Relaxed structures from a DFT study of interstitial Si in BN (F-43m)

They can include metastable forms and reference structures, such as a clean host or a free molecule. Learned potentials proposed many of the starting structures, and made any amorphous part.

A periodic cell (B64N64Si, charge +4), relaxed in r2SCAN:
129
Lattice="-7.2194 0 7.2194 0 7.2194 7.2194 -7.2194 7.2194 0" pbc="T T T"
B -5.392 3.602 1.822
B -3.66 1.86 1.862
B -7.118 5.315 1.904
B -9.034 7.227 1.972
N -2.699 2.705 2.705
N -4.498 4.51 2.709
N -6.302 6.315 2.706
N -8.105 8.127 2.721
B -5.394 1.818 3.606
B -7.19 3.607 3.613
B -3.604 3.609 3.612
B -9.002 5.409 3.635
B -5.392 5.399 3.619
B -10.817 7.226 3.627
B -7.202 7.215 3.637
B -9.021 9.035 3.635
N -4.498 2.708 4.51
N -6.3 4.511 4.511
N -2.698 4.513 4.513
N -8.106 6.315 4.513
N -4.5 6.314 4.512
N -9.913 8.124 4.513
N -6.305 8.12 4.51
N -8.113 9.926 4.51
B -7.128 1.896 5.323
B -9.003 3.634 5.41
B -5.394 3.615 5.402
B -10.798 5.415 5.415
B -7.208 5.416 5.418
B -3.658 5.36 5.361
B -12.557 7.222 5.367
B -9.008 7.22 5.423
B -5.43 7.211 5.405
B -10.806 9.027 5.412
B -7.213 9.019 5.419
B -9.02 10.803 5.404
N -6.304 2.705 6.315
N -8.107 4.514 6.316
N -4.5 4.512 6.313
N -9.909 6.316 6.315
N -6.31 6.314 6.314
N -2.694 6.328 6.326
N -11.709 8.122 6.315
N -8.109 8.121 6.315
N -4.525 8.129 6.309
N -9.913 9.923 6.313
N -6.305 9.927 6.317
N -8.104 11.715 6.31
B -9.036 1.974 7.23
B -10.818 3.626 7.227
B -7.202 3.635 7.217
B -12.556 5.365 7.224
B -9.009 5.422 7.222
B -5.429 5.404 7.212
Si -14.257 7.216 7.221
B -10.796 7.218 7.22
B -7.216 7.219 7.219
B -3.799 7.224 7.222
B -1.919 7.219 7.214
B -9.008 9.015 7.218
B -5.431 9.034 7.228
B -12.558 9.071 7.215
B -10.818 10.812 7.213
B -7.201 10.801 7.223
B -9.031 12.464 7.213
N -8.106 2.723 8.127
N -9.913 4.514 8.123
N -6.305 4.511 8.118
N -11.709 6.314 8.122
N -8.108 6.317 8.12
N -4.525 6.311 8.127
N -9.909 8.121 8.12
N -6.31 8.123 8.123
N -2.696 8.111 8.109
N -11.7 9.941 8.12
N -8.106 9.924 8.121
N -4.5 9.925 8.123
N -9.921 11.71 8.123
N -6.302 11.731 8.121
N -8.217 13.549 8.108
N -13.428 8.212 8.214
B -9.021 3.634 9.037
B -10.806 5.41 9.029
B -7.213 5.418 9.02
B -9.009 7.217 9.016
B -5.43 7.227 9.036
B -10.798 9.023 9.024
B -7.208 9.021 9.023
B -12.617 10.838 9.025
B -9.002 10.804 9.03
B -10.825 12.626 9.032
B -12.557 7.213 9.073
B -14.42 9.071 9.072
N -8.112 4.511 9.925
N -9.913 6.314 9.923
N -6.306 6.318 9.926
N -11.7 8.121 9.94
N -8.106 8.121 9.922
N -4.501 8.124 9.926
N -13.52 9.939 9.938
N -9.904 9.927 9.926
N -6.301 9.927 9.927
N -11.713 11.734 9.922
N -8.101 11.729 9.927
N -9.921 13.533 9.945
B -9.02 5.402 10.805
B -10.818 7.212 10.813
B -7.201 7.222 10.803
B -12.617 9.024 10.838
B -9.003 9.028 10.804
B -14.427 10.828 10.829
B -10.809 10.829 10.828
B -12.616 12.632 10.819
N -8.104 6.309 11.713
N -9.921 8.124 11.709
N -6.303 8.121 11.732
N -11.712 9.924 11.732
N -8.103 9.927 11.729
N -13.52 11.717 11.715
N -9.905 11.729 11.729
N -11.7 13.535 11.715
B -9.033 7.21 12.463
B -10.826 9.032 12.626
B -12.617 10.819 12.633
B -14.418 12.584 12.586
N -13.427 13.441 13.443
N -8.212 8.112 13.545
N -9.922 9.946 13.532
N -11.7 11.715 13.534

A periodic cell (B64N64Si), relaxed in r2SCAN with forces of up to 0.30 eV/Å left:
129
Lattice="-7.2194 0 7.2194 0 7.2194 7.2194 -7.2194 7.2194 0" pbc="T T T"
Si -0.065 0.03 0.05
B -3.62 3.621 0.002
B -3.626 1.816 1.817
B -5.422 3.624 1.811
B -1.816 3.616 1.806
B -7.219 9.061 1.845
B -7.229 5.411 1.864
B -9.074 7.227 1.884
N -2.721 2.711 2.709
N -4.517 4.519 2.714
N -6.309 6.328 2.732
N -8.13 8.134 2.728
B -3.62 0.003 3.621
B -5.422 1.81 3.623
B -1.816 1.806 3.617
B -7.221 3.62 3.622
B -3.627 3.612 3.613
B -9.03 5.423 3.63
B -5.408 5.421 3.627
B -1.849 5.412 3.566
B -7.22 7.23 3.628
B -5.41 9.032 3.623
N -4.519 2.715 4.517
N -6.315 4.523 4.524
N -2.733 4.505 4.503
N -8.122 6.326 4.524
N -4.508 6.326 4.523
N -9.93 8.129 4.517
N -6.314 8.129 4.521
N -8.134 9.906 4.499
B -0.219 5.119 5.102
B -7.225 1.856 5.409
B -9.029 3.627 5.424
B -5.408 3.624 5.424
B -1.849 3.563 5.408
B -10.825 5.423 5.422
B -7.217 5.424 5.427
B -3.608 5.418 5.42
B -9.025 7.231 5.424
B -5.411 7.227 5.426
B -12.48 7.293 5.426
B -7.225 9.028 5.416
B -3.614 9.035 5.42
B -10.805 9.057 5.426
B -5.424 10.831 5.408
N -6.308 2.728 6.328
N -8.122 4.522 6.325
N -4.507 4.523 6.326
N -9.923 6.33 6.328
N -6.316 6.326 6.326
N -2.696 6.324 6.325
N -8.121 8.13 6.325
N -4.511 8.131 6.324
N -11.65 8.206 6.332
N -9.937 9.924 6.323
N -6.32 9.934 6.316
N -8.213 11.613 6.3
B -9.069 1.871 7.227
B -7.219 3.624 7.23
B -9.025 5.423 7.231
B -5.412 5.423 7.228
B -7.219 7.229 7.229
B -3.61 7.226 7.228
B -10.788 7.251 7.249
B -9.018 9.038 7.23
B -5.418 9.034 7.225
B -12.592 9.075 7.238
B -10.823 10.84 7.232
B -7.233 10.824 7.207
B -9.028 12.622 7.222
B -12.482 5.437 7.29
N -8.129 2.724 8.131
N -9.93 4.517 8.127
N -6.315 4.52 8.127
N -8.121 6.326 8.128
N -4.511 6.324 8.129
N -9.903 8.143 8.143
N -6.317 8.131 8.128
N -2.722 8.136 8.135
N -8.116 9.936 8.135
N -4.524 9.94 8.127
N -11.714 9.953 8.14
N -9.935 11.731 8.134
N -6.323 11.771 8.111
N -11.649 6.334 8.205
N -13.479 8.221 8.224
N -8.224 13.495 8.298
B -7.225 5.416 9.027
B -9.017 7.23 9.039
B -5.418 7.225 9.033
B -10.814 9.042 9.044
B -7.218 9.034 9.036
B -12.63 10.84 9.034
B -9.021 10.838 9.038
B -10.835 12.638 9.037
B -10.806 5.426 9.058
B -12.593 7.236 9.08
N -8.135 4.502 9.904
N -9.936 6.324 9.923
N -6.319 6.317 9.93
N -8.115 8.135 9.936
N -4.524 8.13 9.937
N -13.536 9.921 9.92
N -9.92 9.94 9.94
N -6.32 9.938 9.935
N -11.729 11.737 9.931
N -11.714 8.139 9.954
N -8.119 11.729 9.955
N -9.957 13.545 9.963
B -7.218 3.565 10.784
B -5.423 5.407 10.827
B -10.823 7.23 10.842
B -7.228 7.208 10.827
B -9.021 9.035 10.839
B -10.827 10.839 10.841
N -8.208 6.302 11.618
N -13.534 11.635 11.628
N -9.934 8.132 11.731
N -11.728 9.932 11.738
N -8.119 9.954 11.729
N -9.924 11.742 11.743
N -11.717 13.541 11.727
N -6.322 8.118 11.764
B -9.029 7.218 12.621
B -14.228 13.232 13.322
N -8.21 8.274 13.491
N -9.953 9.958 13.545
N -11.72 11.732 13.541
N -13.054 13.752 13.73

A periodic cell (B64N64Si, charge +1, net moment 1 μB), relaxed in r2SCAN with forces of up to 0.12 eV/Å left:
129
Lattice="-7.2194 0 7.2194 0 7.2194 7.2194 -7.2194 7.2194 0" pbc="T T T"
B -1.799 1.776 0.026
B -3.597 3.591 0.033
B -5.412 5.411 0.023
B -3.611 1.797 1.822
B -5.413 3.607 1.822
B -1.816 3.593 1.811
B -7.213 5.408 1.821
B -3.61 5.412 1.823
B -5.414 7.215 1.821
B -7.229 8.994 1.806
N -2.712 2.697 2.716
N -4.513 4.508 2.719
N -6.317 6.313 2.72
N -8.139 8.093 2.717
B -5.417 1.799 3.628
B -7.205 3.592 3.635
B -3.613 3.606 3.62
B -0.035 3.571 3.594
B -5.413 5.411 3.623
B -1.814 5.409 3.611
B -7.207 7.224 3.623
B -3.609 7.216 3.622
B -9.016 9.032 3.621
B -5.405 9.02 3.619
B -8.91 5.389 3.692
B -10.791 7.323 3.685
N -4.513 2.701 4.522
N -6.317 4.507 4.524
N -2.711 4.508 4.516
N -8.098 6.333 4.541
N -4.516 6.317 4.519
N -6.317 8.132 4.517
N -9.888 8.161 4.539
N -8.128 9.919 4.511
B -7.203 1.773 5.43
B -5.421 3.596 5.421
B -1.807 3.61 5.416
B -7.208 5.409 5.438
B -3.616 5.411 5.415
B -12.622 7.211 5.449
B -5.417 7.227 5.415
B -1.802 7.205 5.42
B -10.826 9.037 5.438
B -7.214 9.039 5.422
B -8.941 3.566 5.513
B -8.996 7.246 5.453
B -3.605 8.987 5.454
B -10.728 5.456 5.626
N -6.319 2.682 6.317
N -4.528 4.507 6.312
N -6.334 6.332 6.307
N -2.711 6.312 6.314
N -11.726 8.122 6.34
N -8.114 8.146 6.334
N -4.516 8.123 6.325
N -9.929 9.932 6.323
N -6.315 9.947 6.322
N -8.121 11.732 6.313
N -8.098 4.5 6.356
N -9.868 6.351 6.408
B -7.244 3.586 7.206
B -3.629 3.59 7.203
B -5.468 5.415 7.172
B -1.811 5.408 7.209
B -7.226 7.238 7.226
B -3.621 7.24 7.192
B -12.637 9.001 7.22
B -9.027 9.044 7.242
B -5.417 9.037 7.225
B -7.222 10.839 7.229
B -7.218 14.42 7.226
B -9 5.414 7.264
B -10.821 7.245 7.271
N -6.407 4.491 8.036
N -4.549 6.388 8.032
N -8.13 2.679 8.132
N -9.924 4.506 8.138
N -11.728 6.318 8.139
N -8.141 6.336 8.12
N -13.541 8.098 8.126
N -6.327 8.149 8.122
N -2.716 8.093 8.143
N -11.747 9.9 8.101
N -8.134 9.95 8.139
N -4.511 9.919 8.138
N -9.956 11.728 8.101
N -6.316 11.73 8.136
N -8.136 13.514 8.137
N -9.929 8.149 8.152
B -3.761 5.395 8.767
B -5.507 3.55 8.898
B -7.284 5.414 8.972
B -9.034 7.234 9.043
B -5.442 7.25 9.011
B -7.23 9.04 9.038
B -9.021 14.427 9.017
B -10.84 9.039 9.054
B -9.047 10.837 9.056
N -4.828 4.666 9.489
N -8.146 4.501 9.915
N -9.929 6.318 9.935
N -6.424 6.388 9.863
N -11.731 8.123 9.939
N -8.131 8.136 9.939
N -13.549 9.9 9.913
N -6.315 9.922 9.941
N -4.511 8.112 9.951
N -9.912 9.922 9.969
N -8.115 11.728 9.953
N -9.984 13.472 10.009
B -5.801 5.241 10.492
B -7.246 7.234 10.828
B -9.014 9.011 10.85
Si -11.182 12.347 10.824
B -10.67 10.668 11.077
N -8.123 6.309 11.728
N -9.921 8.107 11.747
N -6.301 8.093 11.737
N -13.574 11.69 11.683
N -11.716 9.862 11.806
N -8.095 9.902 11.76
N -9.744 11.725 11.916
N -11.544 13.638 11.892
B -7.22 5.407 12.619
B -12.618 10.824 12.627
N -8.118 8.095 13.549
N -13.527 13.512 13.535
N -9.911 9.898 13.58
N -11.707 11.736 13.563

A periodic cell (B140N140Si, charge +2), relaxed in r2SCAN with forces of up to 0.18 eV/Å left:
281
Lattice="0 -10.829 -7.2194 10.829 7.2194 0 7.2194 0 10.829" pbc="T T T"
B 10.815 -3.604 -7.208
N 0.898 -9.925 -6.312
N 2.706 -8.135 -6.332
N 9.922 -4.51 -6.308
B 3.608 -9.012 -5.405
B 1.799 -7.245 -5.445
B 5.419 -7.22 -5.422
B 7.224 -5.412 -5.42
B 9.02 -3.605 -5.409
B 10.82 -1.803 -5.411
N 2.708 -6.358 -4.566
N 4.55 -4.533 -4.579
N 2.705 -9.907 -4.493
N 0.898 -8.121 -4.513
N 4.515 -8.117 -4.512
N 6.321 -6.319 -4.517
N 8.121 -4.511 -4.508
N 6.33 -2.71 -4.526
N 9.923 -2.705 -4.506
B 3.664 -3.649 -3.755
B 1.795 -5.487 -3.722
B 1.799 -9.014 -3.598
B 3.609 -7.228 -3.62
B 7.215 -7.218 -3.603
B 5.428 -5.425 -3.625
B 9.018 -5.41 -3.593
B 7.229 -3.611 -3.61
B 10.823 -3.6 -3.592
B 9.025 -1.803 -3.607
B 10.822 -0.002 -3.614
N 2.766 -4.585 -2.934
N 4.553 -2.789 -2.778
N 2.705 -8.11 -2.703
N 6.311 -8.117 -2.704
N 4.51 -6.313 -2.713
N 8.117 -6.317 -2.699
N 6.325 -4.525 -2.706
N 9.922 -4.507 -2.696
N 8.121 -2.707 -2.703
N 11.728 -2.698 -2.697
N 6.317 -0.904 -2.707
N 9.927 -0.898 -2.704
N 8.127 0.904 -2.708
N 11.74 0.917 -2.712
B 1.784 -3.632 -2.524
B 3.606 -9.019 -1.8
B 5.413 -7.22 -1.803
B 9.023 -7.217 -1.8
B 3.611 -5.425 -1.821
B 7.226 -5.423 -1.797
B 10.828 -5.411 -1.796
B 5.448 -3.649 -1.799
B 9.025 -3.609 -1.797
B 12.631 -3.604 -1.797
Si 3.601 -1.814 -1.778
B 7.228 -1.807 -1.803
B 10.828 -1.801 -1.799
B 5.453 0.036 -1.806
B 9.024 -0.002 -1.803
B 12.631 0.003 -1.802
B 7.23 1.814 -1.808
B 10.819 1.795 -1.795
B 1.789 -3.625 -1.091
N 4.507 -8.115 -0.901
N 8.118 -8.12 -0.901
N 2.695 -6.298 -0.898
N 6.311 -6.316 -0.899
N 9.926 -6.318 -0.899
N 4.494 -4.502 -0.895
N 8.121 -4.513 -0.898
N 11.732 -4.51 -0.899
N 6.315 -2.71 -0.897
N 9.926 -2.704 -0.898
N 13.536 -2.702 -0.9
N 0.911 -0.919 -0.897
N 8.121 -0.902 -0.9
N 11.731 -0.895 -0.898
N 6.332 0.915 -0.903
N 9.927 0.903 -0.896
N 8.131 2.711 -0.904
N 9.944 4.502 -0.902
N 4.577 -0.839 -0.824
N 11.659 2.638 -0.69
N 2.721 -2.69 -0.583
B 5.41 -9.021 -0.001
B 3.613 -7.222 0.007
B 7.217 -7.22 0.003
B 5.419 -5.428 0.014
B 9.026 -5.416 0.003
B 12.635 -5.414 -0.001
B 7.228 -3.618 0.009
B 10.831 -3.61 0.001
B 14.437 -3.607 -0.001
B 9.027 -1.808 0.003
B 12.635 -1.804 0.003
B 7.231 0.005 0.005
B 10.828 -0.011 0.013
B 5.421 1.816 0
B 9.016 1.806 0.01
B 7.223 3.615 -0.004
B 9.023 5.421 0.002
B 5.464 -1.808 0.053
B 3.606 0.049 0.051
B 12.638 1.737 0.105
B 10.759 3.617 0.105
B 3.677 -3.648 0.152
B 1.764 -1.734 0.152
N 6.313 -8.123 0.901
N 4.511 -6.321 0.911
N 8.121 -6.322 0.901
N 11.733 -6.319 0.899
N 6.317 -4.516 0.908
N 9.928 -4.514 0.901
N 13.541 -4.513 0.898
N 8.123 -2.709 0.905
N 11.734 -2.707 0.901
N 15.344 -2.707 0.899
N 6.335 -0.898 0.921
N 9.925 -0.905 0.906
N 13.539 -0.902 0.905
N 4.516 0.92 0.919
N 8.122 0.905 0.906
N 6.322 2.71 0.898
N 8.124 4.515 0.902
N 2.721 -4.541 0.974
N 4.553 -2.707 0.962
N 2.705 -0.857 0.963
N 11.73 0.868 0.951
N 9.891 2.708 0.951
N 11.7 4.53 0.974
B 7.209 -9.019 1.802
B 5.416 -7.226 1.808
B 9.023 -7.223 1.8
B 7.222 -5.424 1.804
B 10.832 -5.417 1.797
B 5.442 -3.617 1.842
B 9.027 -3.616 1.802
B 12.639 -3.611 1.798
B 16.242 -3.608 1.799
B 3.617 -1.791 1.849
B 7.234 -1.805 1.817
B 10.833 -1.811 1.804
B 14.444 -1.808 1.803
B 1.796 0.033 1.846
B 5.419 0.008 1.818
B 9.027 0.001 1.807
B 12.638 -0.025 1.832
B 7.217 1.81 1.807
B 10.82 1.798 1.836
B 14.451 1.779 1.849
B 9.001 3.616 1.833
B 12.628 3.608 1.861
B 10.803 5.432 1.853
N 6.318 -9.932 2.706
N 8.119 -8.129 2.701
N 6.316 -6.324 2.705
N 9.928 -6.325 2.697
N 4.519 -4.52 2.724
N 8.121 -4.518 2.701
N 11.737 -4.515 2.697
N 15.351 -4.515 2.699
N 6.329 -2.708 2.719
N 9.928 -2.71 2.701
N 13.544 -2.71 2.701
N 4.514 -0.892 2.72
N 8.127 -0.899 2.708
N 11.735 -0.914 2.716
N 15.344 -0.907 2.708
N 6.316 0.909 2.708
N 9.924 0.903 2.717
N 13.54 0.887 2.729
N 8.11 2.712 2.718
N 11.727 2.705 2.729
N 9.912 4.519 2.731
N 13.535 4.518 2.725
N 11.723 6.332 2.731
B 9.016 -9.025 3.607
B 7.215 -7.228 3.6
B 10.83 -7.227 3.593
B 5.415 -5.425 3.612
B 9.023 -5.427 3.59
B 12.642 -5.418 3.592
B 7.222 -3.616 3.603
B 10.836 -3.615 3.59
B 14.449 -3.611 3.598
B 5.413 -1.802 3.612
B 9.029 -1.804 3.596
B 12.644 -1.812 3.603
B 16.244 -1.807 3.609
B 3.606 0.011 3.624
B 7.218 0.007 3.602
B 10.834 0 3.606
B 14.444 -0.01 3.619
B 5.413 1.81 3.613
B 9.02 1.814 3.611
B 12.637 1.799 3.625
B 10.823 3.616 3.628
B 14.437 3.607 3.62
B 12.628 5.425 3.63
N 8.117 -6.331 4.492
N 11.739 -6.33 4.489
N 6.311 -4.52 4.498
N 9.931 -4.523 4.488
N 13.552 -4.515 4.492
N 4.501 -2.706 4.503
N 8.121 -2.707 4.495
N 11.744 -2.712 4.494
N 15.346 -2.709 4.509
N 6.308 -0.894 4.498
N 9.931 -0.895 4.497
N 13.542 -0.909 4.514
N 17.144 -0.907 4.51
N 4.509 0.911 4.515
N 8.118 0.917 4.499
N 11.733 0.901 4.515
N 15.343 0.896 4.516
N 9.924 2.711 4.516
N 13.537 2.705 4.518
N 11.73 4.516 4.521
N 13.534 6.324 4.52
B 7.205 -5.434 5.379
B 10.839 -5.439 5.368
B 5.392 -3.614 5.386
B 9.021 -3.62 5.361
B 12.662 -3.616 5.375
B 7.2 -1.797 5.373
B 10.844 -1.797 5.371
B 14.451 -1.806 5.407
B 5.408 0.006 5.412
B 9.021 0.024 5.378
B 12.644 0.002 5.405
B 16.243 -0.005 5.412
B 7.216 1.812 5.412
B 10.832 1.815 5.409
B 14.442 1.801 5.415
B 12.636 3.612 5.419
B 14.434 5.418 5.415
N 8.106 -4.532 6.257
N 6.278 -2.707 6.264
N 9.94 -2.699 6.254
N 8.104 -0.867 6.251
N 11.734 -0.905 6.308
N 15.343 -0.903 6.318
N 6.311 0.909 6.312
N 9.926 0.913 6.302
N 13.538 0.9 6.316
N 17.145 0.899 6.311
N 11.734 2.707 6.317
N 15.342 2.705 6.313
N 13.539 4.513 6.317
N 15.338 6.321 6.313
B 7.149 -3.621 7.106
B 8.989 -1.754 7.073
B 12.671 -1.799 7.178
B 7.207 0.013 7.202
B 10.838 0.032 7.176
B 14.447 0.003 7.213
B 9.021 1.813 7.214
B 12.641 1.81 7.212
B 16.243 1.799 7.212
B 10.831 3.611 7.218
B 14.44 3.609 7.215
B 16.231 5.415 7.204
N 8.051 -2.651 7.895
N 9.846 -0.864 8.049
N 6.319 -0.904 8.111
N 8.108 0.909 8.117
N 11.732 0.898 8.119
N 9.926 2.703 8.118
N 13.541 2.706 8.118
N 17.16 2.716 8.115
N 15.348 4.511 8.116
B 7.208 -1.803 9.005
B 8.985 0.03 9.024
B 10.829 1.809 9.018
B 12.637 3.61 9.016
B 16.246 3.611 9.02
B 14.442 5.414 9.017
N 9.924 0.895 9.924
N 11.734 2.701 9.918
N 13.542 4.509 9.918

A periodic cell (B140N140Si, charge +4), relaxed in r2SCAN:
281
Lattice="0 -10.829 -7.2194 10.829 7.2194 0 7.2194 0 10.829" pbc="T T T"
N 2.728 -8.099 -6.316
N 9.807 -4.498 -6.332
N 0.997 -9.833 -6.223
B 3.63 -9.019 -5.409
B 1.811 -7.201 -5.41
B 5.411 -7.22 -5.417
B 7.2 -5.424 -5.403
B 10.835 -1.75 -5.36
B 8.992 -3.599 -5.243
N 2.731 -9.925 -4.489
N 0.902 -8.102 -4.492
N 4.516 -8.117 -4.512
N 2.707 -6.314 -4.51
N 6.316 -6.311 -4.516
N 4.505 -4.507 -4.508
N 8.103 -4.512 -4.486
N 6.306 -2.701 -4.507
N 9.926 -2.7 -4.493
B 1.814 -9.019 -3.592
B 3.613 -7.216 -3.609
B 7.221 -7.22 -3.611
B 1.802 -5.415 -3.607
B 5.407 -5.41 -3.605
B 9.029 -5.422 -3.579
B 3.601 -3.609 -3.604
B 7.195 -3.598 -3.574
B 10.838 -3.614 -3.577
B 5.395 -1.793 -3.592
B 9.007 -1.785 -3.573
B 10.824 0.015 -3.59
N 2.71 -8.119 -2.705
N 6.322 -8.118 -2.713
N 4.515 -6.315 -2.709
N 8.125 -6.315 -2.711
N 2.706 -4.515 -2.704
N 6.31 -4.508 -2.703
N 9.928 -4.511 -2.705
N 4.508 -2.707 -2.704
N 8.113 -2.701 -2.7
N 11.732 -2.709 -2.707
N 6.308 -0.899 -2.701
N 9.92 -0.898 -2.7
N 8.114 0.901 -2.704
N 11.729 0.906 -2.7
B 3.613 -9.024 -1.811
B 5.42 -7.214 -1.814
B 3.612 -5.418 -1.802
B 7.222 -5.407 -1.805
B 10.833 -5.418 -1.801
B 1.81 -3.63 -1.804
B 5.412 -3.607 -1.795
B 9.021 -3.604 -1.793
B 12.634 -3.614 -1.806
B 3.624 -1.809 -1.803
B 7.21 -1.798 -1.789
B 10.826 -1.803 -1.796
B 5.411 0.003 -1.799
B 9.016 0.001 -1.794
B 12.634 0 -1.8
B 7.207 1.795 -1.805
B 10.825 1.796 -1.799
N 0.995 -0.998 -0.994
N 4.518 -8.119 -0.907
N 8.128 -8.116 -0.911
N 2.71 -6.32 -0.899
N 6.322 -6.312 -0.909
N 9.928 -6.314 -0.909
N 4.518 -4.518 -0.9
N 8.122 -4.508 -0.906
N 11.73 -4.513 -0.907
N 2.729 -2.733 -0.899
N 6.313 -2.706 -0.898
N 9.925 -2.705 -0.904
N 13.533 -2.71 -0.91
N 4.511 -0.903 -0.898
N 8.117 -0.9 -0.897
N 11.732 -0.904 -0.901
N 6.311 0.902 -0.9
N 9.924 0.9 -0.898
N 8.114 2.7 -0.904
N 11.732 2.701 -0.895
N 9.927 4.49 -0.907
B 5.421 -9.012 -0.037
B 3.613 -7.218 -0.005
B 7.236 -7.193 -0.028
B 5.423 -5.41 -0.002
B 9.028 -5.404 -0.008
B 12.617 -5.425 -0.019
B 3.63 -3.628 0.007
B 7.221 -3.604 0.003
B 10.822 -3.608 -0.005
B 14.418 -3.619 -0.037
B 1.875 -1.864 0.008
B 5.42 -1.806 0.008
B 9.021 -1.803 0.004
B 12.628 -1.807 -0.007
Si 0.165 0 0
B 3.631 -0.001 0.004
B 7.216 -0.002 0.005
B 10.826 -0.005 0.003
B 5.412 1.8 -0.002
B 9.019 1.789 0.002
B 12.639 1.793 0.006
B 7.195 3.575 -0.009
B 10.838 3.571 0.008
B 8.992 5.24 -0.009
N 6.324 -8.115 0.893
N 4.518 -6.318 0.9
N 8.127 -6.31 0.894
N 11.727 -6.317 0.895
N 2.713 -4.521 0.908
N 6.321 -4.512 0.901
N 9.925 -4.509 0.897
N 13.528 -4.516 0.896
N 4.517 -2.713 0.908
N 8.122 -2.705 0.903
N 11.727 -2.708 0.897
N 15.326 -2.704 0.872
N 2.716 -0.908 0.907
N 6.316 -0.903 0.906
N 9.925 -0.903 0.904
N 13.538 -0.907 0.903
N 4.513 0.902 0.904
N 8.119 0.901 0.905
N 11.734 0.896 0.905
N 6.31 2.704 0.9
N 9.928 2.699 0.905
N 8.103 4.485 0.905
N 11.735 4.507 0.908
B 16.213 -3.62 1.628
B 7.314 -8.912 1.691
B 5.422 -7.186 1.792
B 9.046 -7.191 1.783
B 3.617 -5.417 1.81
B 7.226 -5.4 1.799
B 10.82 -5.411 1.793
B 5.423 -3.612 1.809
B 9.022 -3.605 1.802
B 12.596 -3.617 1.783
B 3.633 -1.819 1.818
B 7.221 -1.805 1.807
B 10.819 -1.804 1.803
B 14.421 -1.793 1.79
B 5.421 -0.003 1.808
B 9.022 -0.004 1.806
B 12.629 -0.001 1.807
B 7.218 1.797 1.804
B 10.833 1.789 1.81
B 9.028 3.575 1.815
B 12.661 3.579 1.825
B 1.877 -0.005 1.862
B 10.929 5.299 1.919
N 8.124 -8.119 2.702
N 6.321 -6.313 2.704
N 9.927 -6.312 2.702
N 4.516 -4.517 2.709
N 8.123 -4.51 2.705
N 11.722 -4.511 2.701
N 15.336 -4.501 2.715
N 6.32 -2.71 2.709
N 9.924 -2.705 2.707
N 13.505 -2.699 2.698
N 17.031 -2.719 2.717
N 4.519 -0.907 2.712
N 8.122 -0.902 2.708
N 11.726 -0.9 2.709
N 15.326 -0.876 2.703
N 6.319 0.903 2.708
N 9.927 0.901 2.709
N 13.533 0.902 2.71
N 8.123 2.707 2.707
N 11.736 2.7 2.712
N 9.93 4.507 2.711
N 13.544 4.503 2.713
N 11.735 6.313 2.709
B 9.092 -8.967 3.605
B 7.229 -7.184 3.604
B 10.838 -7.205 3.604
B 5.416 -5.405 3.612
B 9.024 -5.404 3.605
B 12.598 -5.426 3.598
B 7.22 -3.608 3.609
B 10.812 -3.606 3.607
B 14.23 -3.607 3.609
B 16.11 -3.61 3.607
B 5.422 -1.811 3.61
B 9.019 -1.804 3.609
B 12.594 -1.787 3.618
B 16.213 -1.631 3.619
B 3.632 -0.004 3.623
B 7.222 -0.002 3.606
B 10.821 0.001 3.612
B 14.418 0.031 3.619
B 5.421 1.806 3.607
B 9.026 1.799 3.608
B 12.635 1.8 3.617
B 10.844 3.585 3.631
B 14.448 3.6 3.616
B 12.661 5.393 3.634
N 8.123 -6.315 4.509
N 11.73 -6.311 4.509
N 6.316 -4.515 4.513
N 9.923 -4.511 4.511
N 13.505 -4.515 4.518
N 4.514 -2.714 4.512
N 8.12 -2.708 4.514
N 11.719 -2.703 4.515
N 15.336 -2.717 4.5
N 6.319 -0.904 4.512
N 9.922 -0.901 4.514
N 13.527 -0.899 4.516
N 17.147 -0.883 4.519
N 4.521 0.903 4.515
N 8.124 0.904 4.509
N 11.729 0.902 4.514
N 15.337 0.906 4.516
N 9.929 2.706 4.511
N 13.537 2.703 4.514
N 11.735 4.507 4.513
N 13.541 6.313 4.513
B 7.216 -5.411 5.415
B 10.821 -5.41 5.415
B 5.412 -3.616 5.41
B 9.018 -3.611 5.412
B 12.594 -3.598 5.433
B 7.218 -1.808 5.406
B 10.815 -1.8 5.417
B 5.419 -0.003 5.402
B 9.024 0.002 5.406
B 12.616 0.014 5.424
B 16.227 0.032 5.435
B 7.227 1.81 5.399
B 10.831 1.806 5.413
B 14.431 1.808 5.42
B 9.032 3.614 5.409
B 12.636 3.601 5.415
B 14.44 5.403 5.407
B 14.357 -1.737 5.483
N 8.118 -4.518 6.315
N 6.313 -2.714 6.314
N 9.921 -2.708 6.318
N 8.122 -0.901 6.315
N 11.727 -0.899 6.317
N 15.329 -0.902 6.319
N 6.322 0.905 6.309
N 9.927 0.905 6.313
N 13.529 0.904 6.32
N 17.139 0.904 6.322
N 11.73 2.707 6.314
N 15.336 2.705 6.319
N 13.534 4.507 6.314
N 15.339 6.312 6.309
B 7.213 -3.628 7.205
B 9.026 -1.81 7.205
B 7.229 0.005 7.183
B 10.838 0.005 7.208
B 14.42 0.014 7.238
B 9.047 1.824 7.191
B 12.627 1.806 7.218
B 16.233 1.802 7.223
B 10.832 3.614 7.207
B 14.424 3.593 7.205
B 16.229 5.394 7.185
N 8.119 -2.729 8.106
N 6.319 -0.91 8.102
N 9.944 -0.904 8.103
N 8.124 0.905 8.119
N 11.729 0.904 8.121
N 9.929 2.713 8.114
N 13.53 2.705 8.12
N 17.139 2.701 8.122
N 15.332 4.51 8.122
B 7.223 -1.861 8.972
B 9.091 0.005 8.97
B 10.841 1.815 9.012
B 12.617 3.597 9.009
B 16.226 3.574 9.008
B 14.358 5.348 8.955
N 9.933 0.905 9.925
N 11.729 2.71 9.923
N 13.527 4.51 9.921
